Relaxed structures: CrSi2

The amount of Te in CrSi2 was varied, by putting it in place of one Cr atom in cells of 72, 36 and 18 atoms. In each cell the atoms and the lattice relaxed.

CrSi2 (P6222), relaxed in r2SCAN0+SOC (our DFT code):
{"group": "P6_222", "cell": {"a": 4.321, "c": 6.258}, "sites": [["Cr", "3c", 0, 0.5, "2/3"], ["Si", "6i", 0.1661, 0.3323, 0]]}

Te substituting for Cr in CrSi2 (P6222), 4.17% Te, relaxed in r2SCAN (our DFT code):
{"group": "C222", "cell": {"a": 8.822, "b": 15.262, "c": 12.691}, "sites": [["Cr", "2b", 0, 0.5, 0], ["Cr", "2c", 0, 0.5, 0.5], ["Cr", "2d", 0, 0, 0.5], ["Cr", "4k", 0.25, 0.25, 0.0006], ["Cr", "4k", 0.25, 0.25, 0.5], ["Cr", "8l", 0.1208, 0.3741, 0.1706], ["Cr", "8l", 0.1246, 0.1266, 0.8322], ["Cr", "8l", 0.1249, 0.1255, 0.3359], ["Cr", "8l", 0.1255, 0.3751, 0.6654], ["Si", "4g", 0, 0.1779, 0], ["Si", "4g", 0, 0.335, 0], ["Si", "4h", 0, 0.1676, 0.5], ["Si", "4h", 0, 0.3335, 0.5], ["Si", "8l", 0.1237, 0.2911, 0.3351], ["Si", "8l", 0.1242, 0.2916, 0.8321], ["Si", "8l", 0.1244, 0.0431, 0.6641], ["Si", "8l", 0.1244, 0.2086, 0.1686], ["Si", "8l", 0.1249, 0.4588, 0.3342], ["Si", "8l", 0.1255, 0.2089, 0.6663], ["Si", "8l", 0.1255, 0.4578, 0.8322], ["Si", "8l", 0.1342, 0.0446, 0.1759], ["Si", "8l", 0.2385, 0.4142, 0.003], ["Si", "8l", 0.2494, 0.4169, 0.4998], ["Te", "2a", 0, 0, 0]]}

Te substituting for Cr in CrSi2 (P6222), 4.17% Te, relaxed in PBEsol (our DFT code):
{"group": "C222", "cell": {"a": 8.823, "b": 15.264, "c": 12.695}, "sites": [["Cr", "2b", 0, 0.5, 0], ["Cr", "2c", 0, 0.5, 0.5], ["Cr", "2d", 0, 0, 0.5], ["Cr", "4k", 0.25, 0.25, 0.0007], ["Cr", "4k", 0.25, 0.25, 0.5001], ["Cr", "8l", 0.1209, 0.374, 0.1707], ["Cr", "8l", 0.1243, 0.1266, 0.8323], ["Cr", "8l", 0.1249, 0.1256, 0.3361], ["Cr", "8l", 0.1254, 0.375, 0.6654], ["Si", "4g", 0, 0.1774, 0], ["Si", "4g", 0, 0.3351, 0], ["Si", "4h", 0, 0.1675, 0.5], ["Si", "4h", 0, 0.3336, 0.5], ["Si", "8l", 0.1241, 0.2912, 0.3352], ["Si", "8l", 0.1241, 0.0432, 0.6641], ["Si", "8l", 0.1243, 0.2917, 0.832], ["Si", "8l", 0.1247, 0.4587, 0.3343], ["Si", "8l", 0.1248, 0.2085, 0.1686], ["Si", "8l", 0.1253, 0.4578, 0.8322], ["Si", "8l", 0.1257, 0.2089, 0.6662], ["Si", "8l", 0.1338, 0.0446, 0.1761], ["Si", "8l", 0.2386, 0.4141, 0.003], ["Si", "8l", 0.2493, 0.4168, 0.4998], ["Te", "2a", 0, 0, 0]]}

Te substituting for Cr in CrSi2 (P6222), 4.17% Te, relaxed in HSE06 (our DFT code):
{"group": "C222", "cell": {"a": 8.791, "b": 15.214, "c": 12.627}, "sites": [["Cr", "2b", 0, 0.5, 0], ["Cr", "2c", 0, 0.5, 0.5], ["Cr", "2d", 0, 0, 0.5], ["Cr", "4k", 0.25, 0.25, 0.0003], ["Cr", "4k", 0.25, 0.25, 0.4998], ["Cr", "8l", 0.1203, 0.3742, 0.1708], ["Cr", "8l", 0.1249, 0.1266, 0.8322], ["Cr", "8l", 0.1249, 0.1254, 0.3356], ["Cr", "8l", 0.1257, 0.3752, 0.6652], ["Si", "4g", 0, 0.1781, 0], ["Si", "4g", 0, 0.3348, 0], ["Si", "4h", 0, 0.1677, 0.5], ["Si", "4h", 0, 0.3334, 0.5], ["Si", "8l", 0.1235, 0.2911, 0.3352], ["Si", "8l", 0.124, 0.2088, 0.1686], ["Si", "8l", 0.1243, 0.043, 0.6642], ["Si", "8l", 0.1245, 0.2918, 0.8321], ["Si", "8l", 0.1249, 0.4587, 0.3343], ["Si", "8l", 0.1254, 0.2089, 0.6663], ["Si", "8l", 0.1255, 0.4576, 0.832], ["Si", "8l", 0.1348, 0.0448, 0.1757], ["Si", "8l", 0.2386, 0.4141, 0.0033], ["Si", "8l", 0.2495, 0.417, 0.4999], ["Te", "2a", 0, 0, 0]]}

Te substituting for Cr in CrSi2 (P6222), 4.17% Te, relaxed in r2SCAN0+SOC (our DFT code):
{"group": "C222", "cell": {"a": 8.733, "b": 15.127, "c": 12.571}, "sites": [["Cr", "2a", 0, 0, 0], ["Cr", "2c", 0, 0.5, 0.5], ["Cr", "2d", 0, 0, 0.5], ["Cr", "4k", 0.25, 0.25, 0.5001], ["Cr", "4k", 0.25, 0.25, 0.9998], ["Cr", "8l", 0.1207, 0.1257, 0.8294], ["Cr", "8l", 0.125, 0.3746, 0.6644], ["Cr", "8l", 0.125, 0.3734, 0.168], ["Cr", "8l", 0.1257, 0.1247, 0.3348], ["Si", "4g", 0, 0.1651, 0], ["Si", "4g", 0, 0.3218, 0], ["Si", "4h", 0, 0.1666, 0.5], ["Si", "4h", 0, 0.3324, 0.5], ["Si", "8l", 0.1237, 0.2088, 0.6648], ["Si", "8l", 0.124, 0.2912, 0.8315], ["Si", "8l", 0.1243, 0.457, 0.3358], ["Si", "8l", 0.1246, 0.2081, 0.1679], ["Si", "8l", 0.1249, 0.0413, 0.6659], ["Si", "8l", 0.1253, 0.2911, 0.3336], ["Si", "8l", 0.1257, 0.0424, 0.1678], ["Si", "8l", 0.1342, 0.4552, 0.8243], ["Si", "8l", 0.239, 0.0861, 0.9966], ["Si", "8l", 0.2495, 0.083, 0.5001], ["Te", "2b", 0, 0.5, 0]]}

Te substituting for Cr in CrSi2 (P6222), 8.33% Te, relaxed in r2SCAN (our DFT code):
36
Lattice="-4.4552 0.0257 -6.3704 4.4763 0.034 -6.385 4.4585 -7.7111 0.0288" pbc="T T T"
Si 3.383 -7.019 -10.573
Si 1.157 -3.144 -10.615
Si 1.132 -0.583 -10.614
Si 3.339 -4.478 -10.451
Si 1.132 -7.025 -8.452
Si 5.599 -7.016 -8.467
Cr 3.436 -5.76 -8.473
Si 1.291 -4.445 -8.534
Cr 1.158 -1.845 -8.497
Si -1.056 -0.578 -8.482
Si 3.402 -3.092 -8.445
Te -0.368 -3.948 -6.491
Si 2.27 -5.073 -6.372
Si 4.391 -1.286 -6.384
Si 0.058 -1.155 -6.354
Cr -2.21 0.025 -6.367
Cr 6.709 -7.663 -6.325
Si 0.052 -6.603 -6.298
Si 4.381 -6.423 -6.328
Si 6.461 -5.257 -6.325
Cr 4.491 -3.819 -6.344
Si 2.237 -2.574 -6.316
Si -2.387 -2.399 -6.349
Si 3.357 -7.055 -4.186
Cr 1.14 -5.791 -4.211
Cr 5.567 -5.772 -4.175
Si 3.376 -4.526 -4.249
Si 1.141 -3.168 -4.245
Cr -1.093 -1.868 -4.223
Cr 3.42 -1.85 -4.248
Si 1.128 -0.6 -4.232
Si 3.239 -3.101 -2.322
Cr 3.348 -5.78 -2.061
Si 1.121 -4.478 -2.104
Cr 1.096 -1.894 -2.136
Si -1.115 -0.604 -2.129

Te substituting for Cr in CrSi2 (P6222), 8.33% Te, relaxed in PBEsol (our DFT code):
36
Lattice="-4.4519 0.0252 -6.3704 4.4749 0.033 -6.3864 4.4565 -7.7077 0.0272" pbc="T T T"
Si 3.376 -7.016 -10.575
Si 1.153 -3.14 -10.62
Si 1.134 -0.583 -10.614
Si 3.338 -4.479 -10.464
Si 1.133 -7.022 -8.454
Si 5.598 -7.015 -8.469
Cr 3.43 -5.759 -8.475
Si 1.282 -4.448 -8.548
Cr 1.152 -1.845 -8.496
Si -1.063 -0.578 -8.484
Si 3.402 -3.097 -8.449
Te -0.333 -3.942 -6.496
Si 2.273 -5.078 -6.373
Si -2.376 -2.407 -6.356
Si 4.395 -1.289 -6.385
Si 0.052 -1.16 -6.356
Cr -2.209 0.027 -6.369
Cr 6.706 -7.662 -6.326
Si 0.048 -6.594 -6.299
Si 4.386 -6.415 -6.332
Si 6.473 -5.246 -6.316
Cr 4.488 -3.82 -6.346
Si 2.241 -2.57 -6.316
Cr 3.417 -1.847 -4.25
Si 3.354 -7.052 -4.189
Cr 1.135 -5.789 -4.212
Cr 5.562 -5.776 -4.179
Si 3.379 -4.524 -4.249
Si 1.136 -3.169 -4.237
Cr -1.091 -1.868 -4.226
Si 1.13 -0.602 -4.232
Si 3.237 -3.097 -2.319
Cr 3.352 -5.777 -2.06
Si 1.122 -4.48 -2.098
Cr 1.093 -1.89 -2.136
Si -1.117 -0.605 -2.126

Te substituting for Cr in CrSi2 (P6222), 8.33% Te, relaxed in HSE06 (our DFT code):
36
Lattice="-4.4395 0.0267 -6.3322 4.4648 0.0374 -6.3497 4.4428 -7.6962 0.0299" pbc="T T T"
Si 1.159 -3.131 -10.554
Si 3.379 -7.002 -10.509
Si 1.135 -0.582 -10.548
Si 3.343 -4.469 -10.393
Si 1.314 -4.43 -8.481
Si 1.125 -7.011 -8.398
Si 5.586 -6.993 -8.417
Cr 3.438 -5.744 -8.428
Si 3.399 -3.073 -8.398
Cr 1.163 -1.84 -8.443
Si -1.04 -0.569 -8.432
Te -0.388 -3.96 -6.482
Cr 6.685 -7.639 -6.289
Si 0.052 -6.593 -6.255
Si 4.361 -6.42 -6.295
Si 6.431 -5.25 -6.274
Si 2.26 -5.068 -6.334
Cr 4.481 -3.808 -6.305
Si 2.227 -2.566 -6.275
Si -2.373 -2.39 -6.316
Si 4.379 -1.276 -6.343
Si 0.056 -1.158 -6.314
Cr -2.203 0.023 -6.328
Si 3.343 -7.038 -4.159
Cr 1.142 -5.778 -4.185
Si 3.365 -4.519 -4.22
Si 1.119 -3.16 -4.238
Cr -1.091 -1.86 -4.194
Cr 3.421 -1.838 -4.223
Si 1.123 -0.594 -4.208
Cr 5.551 -5.754 -4.14
Si 3.219 -3.079 -2.324
Si 1.119 -4.468 -2.089
Cr 1.093 -1.894 -2.126
Si -1.114 -0.602 -2.117
Cr 3.33 -5.765 -2.04

Te substituting for Cr in CrSi2 (P6222), 8.33% Te, relaxed in r2SCAN0+SOC (our DFT code):
36
Lattice="-4.4079 0.0277 -6.3017 4.4348 0.0383 -6.3203 4.4121 -7.6524 0.0305" pbc="T T T"
Si 3.359 -6.959 -10.46
Si 1.153 -3.111 -10.504
Si 1.13 -0.579 -10.499
Si 3.32 -4.442 -10.336
Si 1.121 -6.967 -8.358
Si 5.549 -6.949 -8.375
Cr 3.415 -5.71 -8.387
Si 1.3 -4.4 -8.436
Si 3.376 -3.051 -8.358
Cr 1.156 -1.83 -8.405
Si -1.032 -0.565 -8.392
Te -0.393 -3.943 -6.437
Cr 6.639 -7.596 -6.262
Si 4.329 -6.385 -6.265
Si 2.243 -5.041 -6.306
Cr 4.45 -3.785 -6.278
Si -2.355 -2.373 -6.287
Si 4.349 -1.271 -6.312
Si 0.055 -1.151 -6.284
Cr -2.188 0.023 -6.296
Si 0.052 -6.56 -6.227
Si 6.384 -5.225 -6.25
Si 2.21 -2.548 -6.249
Cr 1.138 -5.744 -4.162
Si 3.34 -4.491 -4.203
Si 1.118 -3.137 -4.22
Cr -1.086 -1.848 -4.172
Cr 3.397 -1.83 -4.202
Si 1.116 -0.59 -4.189
Si 3.318 -6.996 -4.137
Cr 5.514 -5.717 -4.123
Si 3.214 -3.061 -2.31
Si 1.115 -4.439 -2.083
Cr 1.09 -1.884 -2.115
Si -1.104 -0.598 -2.108
Cr 3.309 -5.728 -2.029

Te substituting for Cr in CrSi2 (P6222), 16.7% Te, relaxed in r2SCAN (our DFT code):
18
Lattice="4.3042 0.0088 -0.3446 -2.1438 3.7424 0.1776 -1.0332 0.0229 15.6125" pbc="T T T"
Si 3.491 1.166 0.984
Si 1.42 2.43 1.154
Si 2.463 0.763 3.225
Cr 0.353 1.996 3.419
Si -1.777 3.239 3.558
Cr 2.659 1.998 5.337
Si 0.499 0.733 5.51
Si 0.516 3.255 5.512
Cr 1.748 0.12 7.522
Si 1.754 2.626 7.539
Si -0.4 1.357 7.709
Si 2.995 0.732 9.563
Cr 0.844 1.987 9.71
Si -1.302 3.244 9.916
Si 0.997 0.773 11.853
Si 1.005 3.207 11.85
Cr -1.143 1.97 11.971
Te -1.236 2.387 14.65

Te substituting for Cr in CrSi2 (P6222), 16.7% Te, relaxed in PBEsol (our DFT code):
18
Lattice="4.3043 0.0096 -0.35 -2.1438 3.7457 0.1736 -1.0635 -0.0049 15.4797" pbc="T T T"
Si 3.478 1.143 0.929
Si 1.391 2.409 1.094
Si 2.452 0.739 3.159
Cr 0.343 1.976 3.367
Si -1.788 3.217 3.491
Cr 2.651 1.981 5.278
Si 0.489 0.715 5.448
Si 0.508 3.237 5.447
Cr 1.742 0.105 7.46
Si 1.749 2.613 7.474
Si -0.405 1.343 7.648
Si 2.993 0.719 9.496
Cr 0.84 1.978 9.642
Si -1.306 3.237 9.855
Si 0.993 0.77 11.806
Si 1 3.205 11.797
Cr -1.146 1.963 11.887
Te -1.356 2.437 14.486

Te substituting for Cr in CrSi2 (P6222), 16.7% Te, relaxed in WC (GPAW):
18
Lattice="4.3187 0.0096 -0.3513 -2.151 3.7579 0.1734 -1.0686 -0.008 15.514" pbc="T T T"
Si 3.479 1.151 0.927
Si 1.393 2.427 1.089
Si 2.459 0.738 3.163
Cr 0.343 1.98 3.372
Si -1.793 3.225 3.494
Cr 2.66 1.985 5.288
Si 0.49 0.714 5.458
Si 0.51 3.246 5.457
Cr 1.748 0.104 7.477
Si 1.754 2.62 7.49
Si -0.406 1.345 7.665
Si 3.003 0.719 9.519
Cr 0.843 1.983 9.665
Si -1.311 3.246 9.879
Si 0.997 0.773 11.837
Si 1.001 3.214 11.827
Cr -1.15 1.968 11.916
Te -1.357 2.433 14.518

Te substituting for Cr in CrSi2 (P6222), 16.7% Te, relaxed in HSE06 (our DFT code):
18
Lattice="4.2801 0.0077 -0.3332 -2.1318 3.7278 0.184 -0.9928 0.073 15.529" pbc="T T T"
Si 3.511 1.186 0.954
Si 1.439 2.436 1.137
Si 2.467 0.794 3.219
Cr 0.365 2.017 3.392
Si -1.75 3.252 3.552
Cr 2.66 2.011 5.321
Si 0.515 0.758 5.487
Si 0.527 3.26 5.498
Cr 1.749 0.137 7.49
Si 1.758 2.633 7.519
Si -0.387 1.368 7.678
Si 2.984 0.742 9.529
Cr 0.846 1.99 9.672
Si -1.286 3.238 9.883
Si 0.999 0.768 11.806
Si 1.007 3.214 11.815
Cr -1.134 1.969 11.92
Te -1.173 2.495 14.571

Te substituting for Cr in CrSi2 (P6222), 16.7% Te, relaxed in r2SCAN0+SOC (our DFT code):
18
Lattice="4.2562 0.0088 -0.3329 -2.1185 3.7055 0.1881 -0.9873 0.0904 15.5125" pbc="T T T"
Si 3.502 1.18 0.973
Si 1.44 2.417 1.161
Si 2.448 0.81 3.23
Cr 0.359 2.021 3.398
Si -1.746 3.249 3.566
Cr 2.642 2.014 5.32
Si 0.509 0.77 5.487
Si 0.52 3.254 5.5
Cr 1.736 0.148 7.477
Si 1.745 2.628 7.511
Si -0.387 1.373 7.668
Si 2.963 0.749 9.509
Cr 0.84 1.988 9.653
Si -1.278 3.227 9.864
Si 0.994 0.771 11.769
Si 1.002 3.198 11.782
Cr -1.128 1.965 11.899
Te -1.138 2.469 14.578

Te substituting for Cr in CrSi2 (P6222), 16.7% Te, relaxed in LDA (SIESTA):
18
Lattice="4.286 0.0095 -0.341 -2.1352 3.7304 0.1625 -1.0315 -0.0323 15.414" pbc="T T T"
Si 3.48 1.112 0.937
Si 1.412 2.383 1.095
Si 2.459 0.717 3.157
Cr 0.359 1.952 3.363
Si -1.761 3.187 3.477
Cr 2.653 1.959 5.261
Si 0.499 0.698 5.43
Si 0.52 3.211 5.424
Cr 1.744 0.095 7.43
Si 1.75 2.593 7.44
Si -0.394 1.327 7.611
Si 2.986 0.709 9.453
Cr 0.841 1.963 9.592
Si -1.297 3.218 9.798
Si 0.993 0.764 11.75
Si 0.996 3.19 11.736
Cr -1.14 1.951 11.817
Te -1.302 2.386 14.423
